Relaxed structures from a DFT study of interstitial Si in GeAsSe (Pnna)

They can include metastable forms and reference structures, such as a clean host or a free molecule. Learned potentials proposed many of the starting structures, and made any amorphous part.

A periodic cell (As16Ge16Se16Si, charge +1, net moment 1 μB), relaxed in HSE06:
49
Lattice="10.1717 0 0 0 10.1885 0 0 0 11.9088" pbc="T T T"
Se 2.16 1.615 1.339
Se 5.545 8.605 1.261
Se 0.277 8.707 1.268
Se 7.249 1.626 1.354
As 3.129 5.859 1.532
As 4.822 4.111 1.61
As 9.808 4.235 1.554
As 8.062 5.949 1.557
Ge 1.26 0.009 2.801
Ge 6.379 10.185 2.799
Ge 4.123 7.632 2.877
Ge 9.142 7.657 2.938
Ge 3.604 2.508 2.996
Ge 8.712 2.523 2.998
Ge 1.36 5.101 3.098
Ge 6.431 5.068 3.186
As 2.95 9.239 4.318
As 4.672 0.81 4.388
As 9.766 0.847 4.423
As 8.027 9.285 4.39
Se 0.452 6.723 4.542
Se 2.2 3.518 4.617
Se 5.454 6.689 4.583
Se 7.343 3.509 4.679
Se 7.536 6.409 6.932
Se 2.857 6.521 7.18
As 0.555 9.611 7.193
Se 9.8 3.472 7.271
Se 4.608 3.438 7.435
As 7.175 0.932 7.493
As 2.265 1.167 7.535
As 5.436 9.364 7.467
Ge 8.569 5.029 8.517
Ge 1.46 7.827 8.561
Ge 6.453 7.521 8.686
Ge 9.019 0.038 8.849
Ge 3.714 5.098 8.861
Ge 0.978 2.634 9.042
Ge 3.786 0.027 9.11
Ge 6.064 2.492 9.055
Si 9.9 6.622 9.625
Se 8.306 8.288 10.201
As 5.423 6.046 10.346
As 7.128 4.268 10.355
Se 2.755 8.543 10.411
As 2.246 4.079 10.544
Se 9.714 1.511 10.555
Se 4.793 1.402 10.719
As 0.876 5.887 11.523

A periodic cell (As16Ge16Se16Si), relaxed in HSE06:
49
Lattice="10.1717 0 0 0 10.1885 0 0 0 11.9088" pbc="T T T"
Se 0.296 8.511 1.336
Se 5.523 8.507 1.282
Se 2.063 1.543 1.376
Se 7.318 1.564 1.411
As 2.992 5.838 1.541
As 4.747 4.129 1.599
As 9.817 4.077 1.769
As 8.057 5.74 1.859
Ge 6.388 10.093 2.791
Ge 3.59 2.444 2.941
Ge 4.07 7.564 2.911
Ge 1.241 10.088 2.854
Ge 9.171 7.541 3.073
Ge 8.669 2.424 3.163
Ge 1.374 5.03 3.23
Ge 6.286 4.905 3.352
As 4.698 0.788 4.353
As 2.981 9.223 4.366
As 7.989 9.189 4.431
As 9.757 0.716 4.516
Se 5.4 6.644 4.647
Se 2.336 3.461 4.676
Se 0.519 6.677 4.678
Se 7.193 3.306 4.821
Se 9.867 3.379 7.089
Se 7.995 6.717 7.069
Se 3.024 6.746 7.276
As 7.211 0.984 7.355
Se 4.655 3.478 7.368
As 0.602 9.449 7.369
As 5.469 9.383 7.393
As 2.317 1.028 7.519
Ge 8.918 5.048 8.447
Ge 6.585 7.658 8.705
Ge 9.01 0.176 8.813
Ge 3.835 5.156 8.815
Ge 6.219 2.592 8.95
Ge 1.098 2.668 8.886
Ge 1.586 7.786 8.858
Ge 3.912 0.05 9.118
Si 0.393 5.994 9.841
As 7.37 4.39 10.241
As 5.603 6.056 10.282
Se 7.96 8.827 10.326
As 2.058 4.383 10.383
Se 9.793 1.675 10.452
Se 4.905 1.534 10.631
Se 2.961 8.645 10.571
As 8.869 6.761 11.353

A periodic cell (As16Ge16Se16Si, charge +4), relaxed in DD-RSH-CAM:
49
Lattice="10.1717 0 0 0 10.1885 0 0 0 11.9088" pbc="T T T"
Si 3.787 0.014 0.141
Se 2.327 1.397 1.323
Se 7.192 1.635 1.344
Se 0.487 8.51 1.305
Se 5.28 8.803 1.265
As 2.963 5.892 1.526
As 8.105 5.889 1.49
As 4.722 4.192 1.565
As 9.808 4.157 1.56
Ge 6.386 0.081 2.893
Ge 9.196 7.556 2.926
Ge 1.245 10.051 2.9
Ge 8.635 2.562 2.997
Ge 3.904 7.578 3.043
Ge 3.751 2.561 3.112
Ge 1.276 5.065 3.144
Ge 6.423 5.083 3.11
As 9.727 0.853 4.39
As 8.052 9.216 4.354
As 4.707 0.827 4.533
Se 5.606 6.836 4.475
As 2.918 9.264 4.515
Se 2.09 3.353 4.554
Se 0.404 6.656 4.64
Se 7.253 3.529 4.665
Se 9.783 3.515 7.284
Se 7.956 6.666 7.259
As 2.039 0.944 7.425
Se 4.591 3.402 7.429
Se 3.011 6.83 7.426
As 5.59 9.318 7.427
As 7.32 0.898 7.487
As 0.304 9.366 7.469
Ge 3.805 0.024 8.837
Ge 6.327 2.669 8.816
Ge 8.871 5.105 8.751
Ge 1.267 7.583 8.793
Ge 3.788 5.113 8.88
Ge 6.607 7.649 8.938
Ge 0.995 2.582 8.968
Ge 8.894 0.028 9.169
As 2.049 4.29 10.411
As 7.223 4.263 10.424
As 0.322 6.013 10.397
As 5.502 5.992 10.388
Se 4.473 1.624 10.54
Se 3.107 8.604 10.51
Se 9.793 1.616 10.64
Se 7.992 8.605 10.605

A periodic cell (As16Ge16Se16Si, charge +3, net moment 1 μB), relaxed in DD-RSH-CAM:
49
Lattice="10.1717 0 0 0 10.1885 0 0 0 11.9088" pbc="T T T"
Si 1.638 7.189 0.203
Se 0.134 8.708 1.249
Se 5.405 8.638 1.292
Se 2.149 1.574 1.401
Se 6.942 1.831 1.538
As 8.059 5.832 1.542
As 5.118 3.645 1.625
As 9.81 4.113 1.601
As 2.973 5.811 1.65
Ge 4.034 7.613 2.925
Ge 1.289 10.157 2.865
Ge 6.18 10.161 2.908
Ge 9.02 7.515 3.024
Ge 3.573 2.409 3.105
Ge 8.672 2.585 3.138
Ge 6.452 4.989 3.226
Ge 1.229 5.063 3.213
As 9.711 0.774 4.41
As 7.932 9.244 4.38
As 2.852 9.131 4.452
As 4.556 0.727 4.58
Se 5.409 6.609 4.573
Se 0.38 6.741 4.631
Se 2.269 3.575 4.707
Se 7.441 3.618 4.842
Se 4.799 3.569 7.252
Se 2.955 6.707 7.258
Se 9.928 3.706 7.379
Se 8.018 6.763 7.364
As 2.119 0.999 7.514
As 0.397 9.396 7.525
As 5.527 9.381 7.54
As 7.268 0.93 7.577
Ge 3.872 5.12 8.742
Ge 8.746 5.112 8.829
Ge 1.558 7.702 8.856
Ge 1.049 2.597 9.036
Ge 6.125 2.606 8.965
Ge 6.588 7.719 9.012
Ge 3.822 0.152 9.056
Ge 8.915 0.045 9.175
As 0.552 5.963 10.29
As 2.274 4.22 10.409
As 5.451 6.035 10.387
As 7.15 4.275 10.47
Se 4.62 1.739 10.585
Se 2.965 8.521 10.626
Se 9.767 1.672 10.654
Se 8.038 8.63 10.653

A periodic cell (As16Ge16Se16Si, charge +2), relaxed in DD-RSH-CAM:
49
Lattice="10.1717 0 0 0 10.1885 0 0 0 11.9088" pbc="T T T"
Se 7.188 1.583 1.173
Se 5.5 8.551 1.161
Se 2.07 1.604 1.311
Se 0.404 8.596 1.26
As 4.657 4.101 1.435
As 8.035 6.022 1.368
As 9.827 4.347 1.612
As 2.865 5.783 1.61
Ge 6.317 10.175 2.686
Ge 8.643 2.435 2.811
Ge 4.015 7.719 2.784
Ge 1.225 10.182 2.793
Ge 3.526 2.514 2.935
Ge 6.34 5.101 2.949
Ge 9.117 7.661 2.865
Ge 1.246 5.089 3.333
As 4.662 0.847 4.317
As 2.921 9.277 4.336
As 7.966 9.289 4.298
As 9.701 0.864 4.363
Se 7.389 3.606 4.441
Se 5.291 6.601 4.435
Se 0.287 6.757 4.632
Se 2.189 3.453 4.682
As 7.237 0.923 7.29
Se 4.644 3.49 7.272
Se 8.065 6.711 7.311
As 5.479 9.329 7.272
Se 2.595 6.442 7.438
As 2.122 0.905 7.531
Se 10.039 3.748 7.473
As 0.406 9.321 7.557
Ge 6.181 2.54 8.806
Ge 6.501 7.693 8.783
Ge 3.776 4.995 8.864
Ge 8.899 5.212 8.926
Ge 8.796 0.078 8.996
Ge 3.886 10.142 8.976
Ge 1.068 2.487 9.078
Ge 1.433 7.704 9.077
As 7.142 4.235 10.325
As 5.47 6.034 10.28
Se 5.022 1.344 10.486
Se 3.024 8.601 10.549
Se 7.668 8.85 10.485
Se 9.653 1.618 10.577
As 2.689 3.533 10.575
As 10.003 6.669 10.632
Si 1.266 5.078 11.656

A periodic cell (As16Ge16Se16Si, charge +1, net moment 1 μB), relaxed in DD-RSH-CAM:
49
Lattice="10.1717 0 0 0 10.1885 0 0 0 11.9088" pbc="T T T"
Se 2.157 1.616 1.338
Se 5.547 8.606 1.259
Se 0.275 8.71 1.266
Se 7.247 1.627 1.353
As 9.809 4.235 1.549
As 3.13 5.857 1.526
As 4.825 4.107 1.604
As 8.061 5.949 1.55
Ge 1.259 0.01 2.801
Ge 6.379 10.185 2.8
Ge 4.124 7.632 2.876
Ge 9.143 7.656 2.938
Ge 3.602 2.507 2.997
Ge 8.71 2.524 2.999
Ge 1.361 5.1 3.1
Ge 6.431 5.067 3.186
As 2.949 9.238 4.324
As 4.673 0.811 4.396
As 9.765 0.849 4.431
As 8.026 9.284 4.397
Se 0.453 6.723 4.544
Se 2.201 3.518 4.622
Se 5.453 6.687 4.584
Se 7.341 3.508 4.683
Se 7.535 6.406 6.929
Se 2.86 6.52 7.175
As 0.558 9.612 7.186
Se 9.797 3.468 7.268
Se 4.608 3.438 7.435
As 7.176 0.934 7.486
As 2.267 1.171 7.529
As 5.435 9.364 7.459
Ge 8.566 5.025 8.515
Ge 1.465 7.827 8.559
Ge 6.454 7.521 8.685
Ge 9.02 0.038 8.848
Ge 3.714 5.1 8.86
Ge 0.975 2.634 9.042
Ge 3.787 0.026 9.11
Ge 6.064 2.492 9.058
Si 9.9 6.622 9.627
Se 8.307 8.288 10.199
As 7.128 4.269 10.364
As 5.422 6.05 10.352
Se 2.759 8.54 10.412
As 2.244 4.081 10.548
Se 9.712 1.51 10.556
Se 4.793 1.4 10.722
As 0.877 5.891 11.529

A periodic cell (As16Ge16Se16Si), relaxed in DD-RSH-CAM:
49
Lattice="10.1717 0 0 0 10.1885 0 0 0 11.9088" pbc="T T T"
Se 0.295 8.51 1.335
Se 5.524 8.507 1.278
Se 2.061 1.543 1.374
Se 7.315 1.567 1.409
As 2.992 5.838 1.533
As 4.749 4.127 1.591
As 9.822 4.072 1.762
As 8.06 5.738 1.855
Ge 6.387 10.093 2.789
Ge 3.588 2.443 2.941
Ge 4.072 7.564 2.909
Ge 1.24 10.088 2.855
Ge 9.174 7.54 3.074
Ge 8.667 2.424 3.163
Ge 1.375 5.03 3.23
Ge 6.285 4.904 3.351
As 4.698 0.789 4.359
As 2.981 9.221 4.372
As 7.987 9.187 4.436
As 9.756 0.717 4.523
Se 5.401 6.643 4.647
Se 2.337 3.463 4.678
Se 0.522 6.677 4.681
Se 7.195 3.31 4.825
Se 9.867 3.38 7.088
Se 7.995 6.714 7.066
As 7.21 0.987 7.347
Se 3.024 6.745 7.274
Se 4.654 3.478 7.367
As 0.601 9.448 7.364
As 5.468 9.381 7.387
As 2.319 1.03 7.513
Ge 8.915 5.047 8.448
Ge 6.588 7.658 8.706
Ge 9.009 0.18 8.811
Ge 3.835 5.157 8.815
Ge 1.098 2.669 8.886
Ge 1.588 7.786 8.858
Ge 6.216 2.59 8.952
Ge 3.912 0.049 9.119
Si 0.392 5.993 9.849
As 7.369 4.386 10.247
As 5.604 6.056 10.288
Se 7.96 8.832 10.325
As 2.06 4.382 10.39
Se 9.792 1.677 10.452
Se 4.902 1.534 10.635
Se 2.964 8.644 10.573
As 8.861 6.765 11.357

A periodic cell (As16Ge16Se16Si, charge +1, atomic moments summing to 0.6 μB), relaxed in r2SCAN+rVV10:
49
Lattice="10.1717 0 0 0 10.1885 0 0 0 11.9088" pbc="T T T"
Se 7.214 1.545 1.245
Se 2.248 1.544 1.292
Se 5.471 8.527 1.349
Se 0.363 8.594 1.257
As 9.657 4.265 1.538
As 4.708 4.197 1.593
As 2.976 5.931 1.583
As 7.941 6.006 1.555
Ge 1.295 10.157 2.764
Ge 6.347 10.174 2.796
Ge 8.644 2.502 2.882
Ge 9.108 7.669 2.932
Ge 3.589 2.53 2.995
Ge 4.061 7.621 3.045
Ge 1.216 5.076 3.127
Ge 6.34 5.106 3.205
As 9.792 0.902 4.342
As 4.687 0.863 4.419
As 2.93 9.298 4.4
As 8.043 9.33 4.389
Se 2.13 3.487 4.619
Se 7.324 3.467 4.584
Se 0.333 6.691 4.597
Se 5.468 6.683 4.736
Se 5.2 3.74 6.943
As 1.982 0.616 7.209
Se 9.793 3.641 7.179
Se 2.864 6.683 7.196
Se 8.061 6.724 7.396
As 5.531 9.319 7.446
As 7.297 0.878 7.489
As 0.269 9.043 7.507
Ge 4.116 5.161 8.463
Ge 1.039 2.365 8.58
Ge 6.258 2.687 8.757
Ge 8.956 5.097 8.876
Ge 3.697 10.183 8.859
Ge 1.548 7.559 9.003
Ge 6.604 7.721 8.998
Ge 8.922 10.164 9.127
Si 2.781 3.59 9.598
Se 4.349 1.944 10.256
As 5.47 6.009 10.325
As 7.207 4.241 10.413
Se 9.944 1.638 10.465
As 0.26 6.158 10.532
Se 2.998 8.667 10.534
Se 7.868 8.781 10.702
As 1.712 4.415 11.48
